Relaxed structures: In2Ga2S3Se

In a sheet of In2Ga2S3Se, a fraction x of the Ga atoms was replaced by Al. Every composition used one cell of 16 atoms with 4 of these sites, and the atoms and the in-plane lattice relaxed.

A sheet of In2Ga2S3Se, relaxed in PBEsol (VASP):
16
Lattice="0 -7.4787 0 6.4917 3.7394 0 0 0 18.0585" pbc="T T F"
Se 4.279 -3.739 6.517
Se 4.279 0 6.517
S 1.136 -5.609 6.635
S 1.136 -1.87 6.635
Ga 3.196 -5.609 7.669
Ga 3.196 -1.87 7.669
In 0.032 -3.739 7.904
In 0.032 0 7.904
In 3.227 -5.609 10.284
In 3.227 -1.87 10.284
Ga 0.031 -3.739 10.512
Ga 0.031 0 10.512
S 5.472 -1.87 11.49
S 5.472 1.87 11.49
S 2.103 -3.739 11.554
S 2.103 0 11.554

A sheet of In4AlGa3S6Se2, relaxed in r2SCAN (VASP):
16
Lattice="0 -7.5324 0 6.5413 3.7662 0 0 0 18.015" pbc="T T F"
Se 4.328 -3.766 6.497
Se 4.307 0 6.492
S 1.141 -5.665 6.609
S 1.141 -1.868 6.609
Ga 3.215 -5.64 7.604
Ga 3.215 -1.892 7.604
In 0.042 -3.766 7.836
In 0.039 0 7.944
In 3.241 -5.642 10.237
In 3.241 -1.891 10.237
Ga 0.047 -3.766 10.462
Al 0.027 0 10.624
S 5.513 -1.881 11.448
S 5.513 1.881 11.448
S 2.115 -3.766 11.517
S 2.121 0 11.521

A sheet of In4AlGa3S6Se2, relaxed in PBEsol (VASP):
16
Lattice="0 -7.4706 0 6.4833 3.7353 0 0 0 18.015" pbc="T T F"
Se 4.297 -3.735 6.483
Se 4.275 0 6.478
S 1.125 -5.617 6.599
S 1.125 -1.853 6.599
Ga 3.189 -5.595 7.609
Ga 3.189 -1.876 7.609
In 0.041 -3.735 7.852
In 0.038 0 7.945
In 3.213 -5.596 10.227
In 3.213 -1.875 10.227
Ga 0.041 -3.735 10.462
Al 0.027 0 10.61
S 2.101 -3.735 11.524
S 5.456 -1.861 11.465
S 2.114 0 11.535
S 5.456 1.861 11.465

A sheet of In2AlGaS3Se, relaxed in r2SCAN (VASP):
16
Lattice="-0.0021 -7.5251 0 6.5364 3.7643 0 0 0 17.9904" pbc="T T F"
Se 4.334 -3.752 6.477
Se 4.315 -0.014 6.474
S 1.126 -5.658 6.597
S 1.139 -1.868 6.599
Al 3.205 -5.637 7.466
Ga 3.205 -1.891 7.612
In 0.044 -3.753 7.857
In 0.043 -0.012 7.955
In 3.235 -5.634 10.16
In 3.23 -1.887 10.249
Ga 0.047 -3.752 10.486
Al 0.03 -0.006 10.64
S 5.506 -1.876 11.444
S 5.497 1.883 11.448
S 2.12 -3.774 11.511
S 2.127 0.014 11.513

A sheet of In2AlGaS3Se, relaxed in PBEsol (VASP):
16
Lattice="-0.0016 -7.463 0 6.4765 3.7329 0 0 0 17.9904" pbc="T T F"
Se 4.302 -3.717 6.462
Se 4.283 -0.016 6.458
S 1.105 -5.611 6.581
S 1.123 -1.853 6.585
Al 3.175 -5.59 7.485
Ga 3.176 -1.874 7.617
In 0.045 -3.721 7.866
In 0.043 -0.012 7.954
In 3.206 -5.588 10.164
In 3.199 -1.871 10.238
Ga 0.045 -3.722 10.48
Al 0.032 -0.006 10.624
S 2.106 -3.742 11.523
S 5.448 -1.856 11.457
S 2.119 0.013 11.532
S 5.44 1.861 11.464

A sheet of In4Al3GaS6Se2, relaxed in r2SCAN (VASP):
16
Lattice="0 -7.5173 0 6.5292 3.7587 0 0 0 17.9658" pbc="T T F"
Se 4.338 -3.759 6.462
Se 4.321 0 6.457
S 1.126 -5.651 6.584
S 1.126 -1.866 6.584
Al 3.196 -5.63 7.476
Al 3.196 -1.887 7.476
In 0.053 -3.759 7.874
In 0.05 0 7.97
In 3.222 -5.631 10.171
In 3.222 -1.887 10.171
Ga 0.053 -3.759 10.506
Al 0.034 0 10.661
S 5.488 -1.877 11.441
S 5.488 1.877 11.441
S 2.128 -3.759 11.508
S 2.132 0 11.51

A sheet of In4Al3GaS6Se2, relaxed in PBEsol (VASP):
16
Lattice="0 -7.4545 0 6.4668 3.7272 0 0 0 17.9658" pbc="T T F"
Se 4.308 -3.727 6.442
Se 4.291 0 6.441
S 1.105 -5.603 6.564
S 1.105 -1.852 6.564
Al 3.165 -5.583 7.492
Al 3.165 -1.872 7.492
In 0.055 -3.727 7.882
In 0.053 0 7.963
In 3.189 -5.583 10.173
In 3.189 -1.871 10.173
Ga 0.05 -3.727 10.5
Al 0.036 0 10.639
S 2.111 -3.727 11.525
S 5.428 -1.857 11.455
S 2.123 0 11.531
S 5.428 1.857 11.455

A sheet of In2Al2S3Se, relaxed in r2SCAN (VASP):
16
Lattice="0 -7.5071 0 6.5242 3.7535 0 0 0 17.9411" pbc="T T F"
Se 4.34 -3.754 6.439
Se 4.34 0 6.439
S 1.117 -5.63 6.565
S 1.117 -1.877 6.565
Al 3.191 -5.63 7.428
Al 3.191 -1.877 7.428
In 0.06 -3.754 7.933
In 0.06 0 7.933
In 3.207 -5.63 10.13
In 3.207 -1.877 10.13
Al 0.043 -3.754 10.625
Al 0.043 0 10.625
S 5.482 -1.877 11.427
S 5.482 1.877 11.427
S 2.132 -3.754 11.497
S 2.132 0 11.497

A sheet of In2Al2S3Se, relaxed in PBEsol (VASP):
16
Lattice="0 -7.4466 0 6.4605 3.7233 0 0 0 17.9411" pbc="T T F"
Se 4.309 -3.723 6.425
Se 4.309 0 6.425
S 1.097 -5.585 6.54
S 1.097 -1.862 6.54
Al 3.158 -5.585 7.448
Al 3.158 -1.862 7.448
In 0.066 -3.723 7.929
In 0.066 0 7.929
In 3.17 -5.585 10.135
In 3.17 -1.862 10.135
Al 0.045 -3.723 10.606
Al 0.045 0 10.606
S 5.416 -1.862 11.44
S 5.416 1.862 11.44
S 2.12 -3.723 11.522
S 2.12 0 11.522
